Crystal record: Mo2ZrSe5Te (P3m1)

Mo2ZrSe5Te was derived from Hf2ZrSe5Te (P3m1; itself made from HfSe2 by substitution) by replacing Hf by Mo.

Method
The geometry is from r2SCAN+rVV10 (VASP, 450 eV cutoff) under symmetry constraints. Single-point runs followed with the hybrid HSE06 (VASP). Values from rev-vdW-DF2 (VASP) follow a separate relaxation.

Computing times, on virtual CPUs of a shared AMD EPYC server
Method | k-points | One run
r2SCAN+rVV10 (VASP) | 9×9×2 | 5.4 min on 2 CPUs
rev-vdW-DF2 (VASP) | 9×9×2 | 2.1 min on 4 CPUs
rMS-RPBEl (VASP) | 9×9×2 | 5.1 min on 1 CPU
r2SCAN (VASP) | 9×9×2 | 17 min on 1 CPU
HSE06 (VASP) | 8×8×2 | 7.9 min on 16 CPUs
One run is the wall time to compute the 9-atom cell from scratch, at fixed geometry with those k-points, plus any analysis of its bands, orbitals and charges, which differs between methods. HSE06 (VASP) takes its exact exchange from every second k-point along each axis.

A machine-learned potential finds that this structure, once disturbed, distorts and gains at least 100 meV per atom. HSE06 tends to make a metal's bands too wide and its moments too large, so a GGA is often nearer to measurement. The density of states is a broadened average over interpolated bands, and can be 20% or more from the value at the Fermi level itself.

Properties
Property | Method and value
Formation energy (eV/atom) | r2SCAN+rVV10 gives −0.727, rev-vdW-DF2 gives −0.641
Volume per atom (Å³) | r2SCAN+rVV10 gives 22.76, rev-vdW-DF2 gives 22.22
Density of states at E_F (states/eV per atom) | r2SCAN+rVV10 gives 0.35, HSE06 gives 0.16, rev-vdW-DF2 gives 0.40

It has no band gap in r2SCAN+rVV10, and the states at the Fermi level are mainly Mo d and Se p. It has none in HSE06 either.

Structure
The crystal is trigonal (P3m1). Its primitive cell in POSCAR format:
Mo2ZrSe5Te
1.0
3.5329 0 0
-1.7664 3.0595 0
0 0 18.9532
Se Zr Te Mo
5 1 1 2
Direct
0.6667 0.3333 0.2373
0.3333 0.6667 0.0844
0.6667 0.3333 0.5851
0.6667 0.3333 0.9187
0.3333 0.6667 0.7634
0 0 0.6744
0.3333 0.6667 0.4165
0 0 0.0016
0 0 0.3185